Relaxed structures: SrRuO3

In SrRuO3, every Ru atom was replaced by Zr, Nb or Hf. Each began in the structure of SrRuO3, and the atoms and the lattice relaxed within its symmetry.

SrRuO3 (Pm-3m), spin-polarized, unstable to distortion according to a learned potential, relaxed in r2SCAN (VASP):
{"group": "Pm-3m", "cell": {"a": 3.947}, "sites": [["O", "3d", 0, 0, 0.5], ["Ru", "1a", 0, 0, 0], ["Sr", "1b", 0.5, 0.5, 0.5]]}

SrNbO3 (Pm-3m), held on the lattice of SrRuO3, relaxed in r2SCAN (VASP):
{"group": "Pm-3m", "cell": {"a": 3.947}, "sites": [["Nb", "1a", 0, 0, 0], ["O", "3d", 0, 0, 0.5], ["Sr", "1b", 0.5, 0.5, 0.5]]}

SrNbO3 (Pm-3m), held on the lattice of SrRuO3, relaxed in PBEsol (VASP):
{"group": "Pm-3m", "cell": {"a": 3.912}, "sites": [["Nb", "1a", 0, 0, 0], ["O", "3d", 0, 0, 0.5], ["Sr", "1b", 0.5, 0.5, 0.5]]}
